Computed properties of Y3LiAg2Mg3 (Amm2)

Y3LiAg2Mg3 was built from YAgGe (P-62m) by replacing Ge by Mg, then replacing 33.3% of the Ag by Au in an ordered pattern, then replacing Au by Li.

The DFT code relaxed the cell in r2SCAN, with the DFT code's soft PAW datasets, plane waves to 500 eV, Gaussian smearing of 0.1 eV. A copy was also relaxed with PBEsol and the machine-learned potential PET-OMAD-S.

Computing times, on virtual CPUs of a shared Intel Xeon (Granite Rapids) server
Method | k-points | One run
r2SCAN | 5×5×7 | 3.2 min on 1 CPU
PBEsol | 5×5×7 | 1.7 min on 1 CPU
PET-OMAD-S | n/a | under 1 s on 1 CPU
One run is the wall time to compute the 9-atom cell from scratch, at fixed geometry with those k-points, plus any analysis of its bands, orbitals and charges, which differs between methods.

The density of states is a broadened average over interpolated bands, and can be 20% or more from the value at the Fermi level itself.

The crystal is orthorhombic (Amm2). Its primitive cell in JSON:
{"lattice_angstrom": [[3.6453, 6.0049, 0.0], [-7.2906, 0.0, 0.0], [0.0, 0.0, 4.9843]], "species": ["Mg", "Mg", "Mg", "Y", "Y", "Y", "Li", "Ag", "Ag"], "fractional": [[0.6568, 0.3237, 0.5], [0.3432, 0.6669, 0.5], [0.0, 0.0012, 0.0], [0.0, 0.4321, 0.0], [0.5447, 0.5353, 0.0], [0.4553, 0.9906, 0.0], [0.0, 0.7921, 0.5], [0.2324, 0.2453, 0.5], [0.7676, 0.0129, 0.5]]}

Property | r2SCAN | PBEsol | PET-OMAD-S
Formation energy (eV/atom) | −0.075 | −0.083 | −0.074
Volume per atom (Å³) | 24.25 | 23.33 | 23.42
Density of states at E_F (states/eV per atom) | 0.86 | 0.89 | n/a

It has no band gap in r2SCAN, and the states at the Fermi level are mainly Y d.

At 0 K, PET-OMAD-S finds it unstable, with imaginary vibration at the zone centre (down to 82i cm⁻¹).